Relaxed structures: BaSr2Pb3S6

In BaSr2Pb3S6, a fraction x of the S atoms was replaced by Se. Every composition used one cell of 12 atoms with 6 of these sites, and the atoms and the lattice relaxed.

BaSr2Pb3S6 (C2/m), relaxed in HSE06:
{"group": "C2/m", "cell": {"a": 7.448, "b": 12.891, "c": 7.435, "beta": 109.47}, "sites": [["Ba", "2a", 0, 0, 0], ["Pb", "2d", 0, 0.5, 0.5], ["Pb", "4h", 0, 0.1685, 0.5], ["S", "4i", 0.2388, 0.5, 0.2491], ["S", "8j", 0.2435, 0.328, 0.7461], ["Sr", "4g", 0, 0.334, 0]]}

BaSr2Pb3S6 (C2/m), relaxed in r2SCAN0:
{"group": "C2/m", "cell": {"a": 7.44, "b": 12.878, "c": 7.428, "beta": 109.46}, "sites": [["Ba", "2a", 0, 0, 0], ["Pb", "2d", 0, 0.5, 0.5], ["Pb", "4h", 0, 0.1687, 0.5], ["S", "4i", 0.2382, 0.5, 0.2493], ["S", "8j", 0.243, 0.3277, 0.7454], ["Sr", "4g", 0, 0.334, 0]]}

BaSr2Pb3SeS5 (Cm), relaxed in PBEsol:
{"group": "Cm", "cell": {"a": 7.412, "b": 12.833, "c": 7.403, "beta": 109.61}, "sites": [["Ba", "2a", 0.4949, 0.5, 0.0043], ["Pb", "2a", 0.0034, 0.5, 0.4936], ["Pb", "4b", 0.4971, 0.3298, 0.5008], ["S", "2a", 0.2376, 0.5, 0.2479], ["S", "4b", 0.2451, 0.3276, 0.7469], ["S", "4b", 0.2567, 0.1695, 0.2519], ["Se", "2a", 0.2574, 0, 0.7467], ["Sr", "4b", 0.0044, 0.3307, 0.0043]]}

BaSr2Pb3SeS5 (Cm), relaxed in r2SCAN:
{"group": "Cm", "cell": {"a": 7.509, "b": 13.006, "c": 7.49, "beta": 109.63}, "sites": [["Ba", "2a", 0.0054, 0, 0.9955], ["Pb", "2a", 0.4983, 0, 0.5093], ["Pb", "4b", 0.0022, 0.1712, 0.4974], ["S", "2a", 0.2644, 0, 0.7524], ["S", "4b", 0.2421, 0.3302, 0.7477], ["S", "4b", 0.2548, 0.1733, 0.2535], ["Se", "2a", 0.2429, 0.5, 0.2539], ["Sr", "4b", 0.4955, 0.1689, 0.9959]]}

BaSr2Pb3Se4S2 (C2), relaxed in PBEsol:
{"group": "C2", "cell": {"a": 7.543, "b": 13.054, "c": 7.54, "beta": 109.67}, "sites": [["Ba", "2a", 0, 0.0058, 0], ["Pb", "2b", 0, 0.1663, 0.5], ["Pb", "2b", 0, 0.5061, 0.5], ["Pb", "2b", 0, 0.8271, 0.5], ["S", "4c", 0.2443, 0.6714, 0.7485], ["Se", "4c", 0.2415, 0.4983, 0.2523], ["Se", "4c", 0.2437, 0.3303, 0.7445], ["Sr", "2a", 0, 0.3279, 0], ["Sr", "2a", 0, 0.6668, 0]]}

BaSr2Pb3Se4S2 (C2), relaxed in r2SCAN:
{"group": "C2", "cell": {"a": 7.643, "b": 13.228, "c": 7.627, "beta": 109.69}, "sites": [["Ba", "2a", 0, 0.0057, 0], ["Pb", "2b", 0, 0.1671, 0.5], ["Pb", "2b", 0, 0.5057, 0.5], ["Pb", "2b", 0, 0.8262, 0.5], ["S", "4c", 0.2437, 0.6719, 0.7482], ["Se", "4c", 0.2409, 0.4986, 0.2526], ["Se", "4c", 0.2433, 0.3297, 0.7442], ["Sr", "2a", 0, 0.3284, 0], ["Sr", "2a", 0, 0.6666, 0]]}

BaSr2Pb3Se4S2 (C2), relaxed in r2SCAN0:
{"group": "C2", "cell": {"a": 7.619, "b": 13.189, "c": 7.615, "beta": 109.66}, "sites": [["Ba", "2a", 0, 0.0057, 0], ["Pb", "2b", 0, 0.1674, 0.5], ["Pb", "2b", 0, 0.5054, 0.5], ["Pb", "2b", 0, 0.8257, 0.5], ["S", "4c", 0.2434, 0.6719, 0.7471], ["Se", "4c", 0.241, 0.4987, 0.2531], ["Se", "4c", 0.2431, 0.3296, 0.7435], ["Sr", "2a", 0, 0.3286, 0], ["Sr", "2a", 0, 0.6665, 0]]}

BaSr2Pb3Se5S (P1), relaxed in PBEsol:
12
Lattice="-6.5653 3.7876 -0.0066 6.5666 3.7898 0.0039 -2.1945 -1.2607 -7.1442" pbc="T T T"
Sr -4.384 2.487 -7.117
Sr 0.035 2.553 -7.117
Ba 4.328 2.55 -7.099
S 2.114 3.837 -5.356
Se 0.057 0.042 -5.344
Se -2.187 3.71 -5.325
Pb -2.222 1.24 -3.59
Pb 2.183 1.301 -3.573
Pb 0.043 5.032 -3.601
Se -4.336 2.518 -1.831
Se 0.001 2.588 -1.831
Se -2.235 6.26 -1.805

BaSr2Pb3Se5S (P1), relaxed in r2SCAN:
12
Lattice="-6.6539 3.8394 -0.0074 6.6545 3.8403 0.0034 -2.2239 -1.2763 -7.2261" pbc="T T T"
Sr -4.445 2.529 -7.203
Sr 0.036 2.585 -7.198
Ba 4.383 2.584 -7.18
Se 0.061 0.044 -5.404
Se -2.214 3.755 -5.385
S 2.133 3.902 -5.42
Pb 0.055 5.088 -3.651
Pb -2.252 1.269 -3.634
Pb 2.212 1.308 -3.598
Se -4.39 2.549 -1.856
Se 0.003 2.626 -1.856
Se -2.277 6.348 -1.827

BaSr2Pb3Se6 (C2/m), relaxed in PBEsol:
{"group": "C2/m", "cell": {"a": 7.623, "b": 13.192, "c": 7.622, "beta": 109.46}, "sites": [["Ba", "2a", 0, 0, 0], ["Pb", "2d", 0, 0.5, 0.5], ["Pb", "4h", 0, 0.1664, 0.5], ["Se", "4i", 0.2412, 0.5, 0.2516], ["Se", "8j", 0.2437, 0.3287, 0.7447], ["Sr", "4g", 0, 0.3334, 0]]}

BaSr2Pb3Se6 (C2/m), relaxed in r2SCAN:
{"group": "C2/m", "cell": {"a": 7.725, "b": 13.37, "c": 7.71, "beta": 109.49}, "sites": [["Ba", "2a", 0, 0, 0], ["Pb", "2d", 0, 0.5, 0.5], ["Pb", "4h", 0, 0.1674, 0.5], ["Se", "4i", 0.2405, 0.5, 0.2517], ["Se", "8j", 0.2434, 0.3284, 0.7446], ["Sr", "4g", 0, 0.3337, 0]]}

BaSr2Pb3Se6 (C2/m), relaxed in r2SCAN0:
{"group": "C2/m", "cell": {"a": 7.701, "b": 13.329, "c": 7.698, "beta": 109.45}, "sites": [["Ba", "2a", 0, 0, 0], ["Pb", "2d", 0, 0.5, 0.5], ["Pb", "4h", 0, 0.1679, 0.5], ["Se", "4i", 0.2406, 0.5, 0.2523], ["Se", "8j", 0.2431, 0.3283, 0.7437], ["Sr", "4g", 0, 0.3338, 0]]}
